Relaxed structures: Al2AsSb

In Al2AsSb, a fraction x of the As atoms was replaced by P. Every composition used one cell of 12 atoms with 3 of these sites, and the atoms and the lattice relaxed.

Al2AsSb (Cm), relaxed in PBE (our DFT code):
{"group": "Cm", "cell": {"a": 7.319, "b": 4.226, "c": 7.334, "beta": 109.42}, "sites": [["Al", "2a", 0.0051, 0.5, 0.5153], ["Al", "2a", 0.4945, 0.5, 0.9836], ["As", "2a", 0.3747, 0.5, 0.6241], ["Sb", "2a", 0.3757, 0, 0.1271]]}

Al2AsSb (Cm), relaxed in PBE+D3(BJ) (VASP):
{"group": "Cm", "cell": {"a": 7.238, "b": 4.179, "c": 7.257, "beta": 109.4}, "sites": [["Al", "2a", 0.0053, 0.5, 0.516], ["Al", "2a", 0.4943, 0.5, 0.9828], ["As", "2a", 0.3744, 0.5, 0.6233], ["Sb", "2a", 0.3759, 0, 0.1279]]}

Al2AsSb (Cm), relaxed in r2SCAN (our DFT code):
{"group": "Cm", "cell": {"a": 7.258, "b": 4.19, "c": 7.276, "beta": 109.41}, "sites": [["Al", "2a", 0.0056, 0, 0.0167], ["Al", "2a", 0.4948, 0, 0.4845], ["As", "2a", 0.1253, 0, 0.376], ["Sb", "2a", 0.1243, 0.5, 0.8727]]}

Al6As2PSb3 (Cm), relaxed in PBE+D3(BJ) (VASP):
{"group": "Cm", "cell": {"a": 7.187, "b": 12.451, "c": 7.214, "beta": 109.37}, "sites": [["Al", "2a", 0.1526, 0, 0.4811], ["Al", "2a", 0.1755, 0.5, 0.0273], ["Al", "4b", 0.1644, 0.3382, 0.4817], ["Al", "4b", 0.1723, 0.1669, 0.0166], ["As", "4b", 0.2922, 0.1672, 0.3771], ["P", "2a", 0.2925, 0.5, 0.3766], ["Sb", "2a", 0.2918, 0, 0.8715], ["Sb", "4b", 0.2899, 0.3349, 0.8715]]}

Al6As2PSb3 (Cm), relaxed in r2SCAN (our DFT code):
{"group": "Cm", "cell": {"a": 7.213, "b": 12.494, "c": 7.236, "beta": 109.39}, "sites": [["Al", "2a", 0.1536, 0, 0.482], ["Al", "2a", 0.1751, 0.5, 0.0256], ["Al", "4b", 0.1642, 0.3377, 0.4825], ["Al", "4b", 0.1722, 0.1669, 0.0162], ["As", "4b", 0.292, 0.1671, 0.3762], ["P", "2a", 0.292, 0.5, 0.3758], ["Sb", "2a", 0.2918, 0, 0.8723], ["Sb", "4b", 0.2903, 0.3347, 0.8723]]}

Al6AsP2Sb3 (Cm), relaxed in r2SCAN (our DFT code):
{"group": "Cm", "cell": {"a": 7.168, "b": 12.416, "c": 7.198, "beta": 109.37}, "sites": [["Al", "2a", 0.0004, 0.5, 0.4804], ["Al", "2a", 0.0055, 0, 0.0157], ["Al", "4b", 0.0083, 0.3335, 0.0251], ["Al", "4b", 0.4897, 0.329, 0.4799], ["As", "2a", 0.1253, 0, 0.3765], ["P", "4b", 0.1253, 0.3337, 0.376], ["Sb", "2a", 0.123, 0.5, 0.8719], ["Sb", "4b", 0.1246, 0.168, 0.8718]]}

Al2PSb (started in R3m), relaxed in PBE+D3(BJ) (VASP):
{"group": "Cm", "cell": {"a": 7.088, "b": 4.093, "c": 7.133, "beta": 109.31}, "sites": [["Al", "2a", 0.0088, 0, 0.0262], ["Al", "2a", 0.492, 0, 0.4764], ["P", "2a", 0.1256, 0, 0.3772], ["Sb", "2a", 0.1236, 0.5, 0.8702]]}
